Relaxed structures: WMoPt2

In WMoPt2, one Mo atom in 8 was replaced by Cr, Mn or Pb. All runs used one cell of 32 atoms, in which the atoms and the lattice relaxed.

WMoPt2 (Pmm2), relaxed in r2SCAN:
{"group": "Pmm2", "cell": {"a": 2.735, "b": 4.481, "c": 4.956}, "sites": [["Mo", "1a", 0, 0, 0.8369], ["Pt", "1c", 0.5, 0, 0.3374], ["Pt", "1d", 0.5, 0.5, 0.6637], ["W", "1b", 0, 0.5, 0.1619]]}

Cr substituting for Mo in WMoPt2 (Pmm2), 1 in 8, relaxed in r2SCAN:
{"group": "Imm2", "cell": {"a": 8.939, "b": 10.917, "c": 9.892}, "sites": [["Cr", "2a", 0, 0, 0.9187], ["Mo", "2a", 0, 0, 0.4185], ["Mo", "2b", 0, 0.5, 0.4185], ["Mo", "2b", 0, 0.5, 0.9187], ["Mo", "4d", 0, 0.2475, 0.9188], ["Mo", "4d", 0, 0.2497, 0.4179], ["Pt", "4d", 0, 0.1244, 0.6698], ["Pt", "4d", 0, 0.1244, 0.1674], ["Pt", "4d", 0, 0.3748, 0.169], ["Pt", "4d", 0, 0.3752, 0.6683], ["Pt", "8e", 0.2481, 0.1239, 0.833], ["Pt", "8e", 0.2495, 0.3747, 0.8317], ["W", "4c", 0.2476, 0, 0.0783], ["W", "4c", 0.2496, 0, 0.5812], ["W", "8e", 0.2495, 0.2499, 0.5813]]}

Cr substituting for Mo in WMoPt2 (Pmm2), 1 in 8, relaxed in PBEsol:
{"group": "Imm2", "cell": {"a": 8.904, "b": 10.876, "c": 9.823}, "sites": [["Cr", "2a", 0, 0, 0.9179], ["Mo", "2a", 0, 0, 0.4178], ["Mo", "2b", 0, 0.5, 0.4179], ["Mo", "2b", 0, 0.5, 0.9179], ["Mo", "4d", 0, 0.2474, 0.9182], ["Mo", "4d", 0, 0.2498, 0.4173], ["Pt", "4d", 0, 0.1243, 0.6694], ["Pt", "4d", 0, 0.1244, 0.1669], ["Pt", "4d", 0, 0.3748, 0.1687], ["Pt", "4d", 0, 0.3752, 0.6679], ["Pt", "8e", 0.248, 0.1239, 0.8333], ["Pt", "8e", 0.2495, 0.3746, 0.8321], ["W", "4c", 0.2479, 0, 0.0792], ["W", "4c", 0.2498, 0, 0.5818], ["W", "8e", 0.2495, 0.2498, 0.5819]]}

Mn substituting for Mo in WMoPt2 (Pmm2), 1 in 8, spin-polarized, relaxed in r2SCAN:
{"group": "Imm2", "cell": {"a": 8.965, "b": 10.944, "c": 9.888}, "sites": [["Mn", "2a", 0, 0, 0.9152], ["Mo", "2a", 0, 0, 0.4176], ["Mo", "2b", 0, 0.5, 0.4183], ["Mo", "2b", 0, 0.5, 0.9192], ["Mo", "4d", 0, 0.2494, 0.4177], ["Mo", "4d", 0, 0.2511, 0.9186], ["Pt", "4d", 0, 0.1252, 0.1671], ["Pt", "4d", 0, 0.1253, 0.6667], ["Pt", "4d", 0, 0.375, 0.6687], ["Pt", "4d", 0, 0.3753, 0.1676], ["Pt", "8e", 0.2495, 0.3751, 0.8321], ["Pt", "8e", 0.2496, 0.374, 0.3336], ["W", "4c", 0.2469, 0.5, 0.581], ["W", "4c", 0.2485, 0, 0.5825], ["W", "8e", 0.2497, 0.2499, 0.0819]]}

Mn substituting for Mo in WMoPt2 (Pmm2), 1 in 8, spin-polarized, relaxed in PBEsol:
{"group": "Imm2", "cell": {"a": 8.916, "b": 10.891, "c": 9.819}, "sites": [["Mn", "2a", 0, 0, 0.9184], ["Mo", "2a", 0, 0, 0.4172], ["Mo", "2b", 0, 0.5, 0.4177], ["Mo", "2b", 0, 0.5, 0.9183], ["Mo", "4d", 0, 0.249, 0.918], ["Mo", "4d", 0, 0.2494, 0.4171], ["Pt", "4d", 0, 0.1249, 0.6674], ["Pt", "4d", 0, 0.1252, 0.1673], ["Pt", "4d", 0, 0.3752, 0.668], ["Pt", "4d", 0, 0.3753, 0.1675], ["Pt", "8e", 0.2492, 0.3749, 0.8323], ["Pt", "8e", 0.2498, 0.1254, 0.8336], ["W", "4c", 0.2488, 0, 0.5827], ["W", "4c", 0.2498, 0.5, 0.5801], ["W", "8e", 0.2498, 0.25, 0.0822]]}

Pb substituting for Mo in WMoPt2 (Pmm2), 1 in 8, relaxed in r2SCAN:
{"group": "Imm2", "cell": {"a": 9.017, "b": 11.002, "c": 9.949}, "sites": [["Mo", "2a", 0, 0, 0.4174], ["Mo", "2b", 0, 0.5, 0.4203], ["Mo", "2b", 0, 0.5, 0.92], ["Mo", "4d", 0, 0.2479, 0.4184], ["Mo", "4d", 0, 0.2549, 0.9203], ["Pb", "2a", 0, 0, 0.9102], ["Pt", "4d", 0, 0.1271, 0.1734], ["Pt", "4d", 0, 0.1283, 0.6616], ["Pt", "4d", 0, 0.3755, 0.6701], ["Pt", "4d", 0, 0.3756, 0.1665], ["Pt", "8e", 0.2432, 0.3711, 0.3311], ["Pt", "8e", 0.2488, 0.3756, 0.8326], ["W", "4c", 0.2424, 0.5, 0.5841], ["W", "4c", 0.2496, 0, 0.5814], ["W", "8e", 0.2496, 0.2499, 0.0814]]}

Pb substituting for Mo in WMoPt2 (Pmm2), 1 in 8, relaxed in PBEsol:
{"group": "Imm2", "cell": {"a": 8.979, "b": 10.966, "c": 9.877}, "sites": [["Mo", "2a", 0, 0, 0.4169], ["Mo", "2b", 0, 0.5, 0.4193], ["Mo", "2b", 0, 0.5, 0.9193], ["Mo", "4d", 0, 0.2476, 0.4177], ["Mo", "4d", 0, 0.2547, 0.9195], ["Pb", "2a", 0, 0, 0.9101], ["Pt", "4d", 0, 0.1272, 0.1734], ["Pt", "4d", 0, 0.129, 0.6612], ["Pt", "4d", 0, 0.3756, 0.1661], ["Pt", "4d", 0, 0.3758, 0.6695], ["Pt", "8e", 0.2426, 0.3711, 0.3314], ["Pt", "8e", 0.2487, 0.3755, 0.8332], ["W", "4c", 0.2434, 0.5, 0.5846], ["W", "4c", 0.2493, 0, 0.5823], ["W", "8e", 0.2494, 0.2497, 0.0819]]}
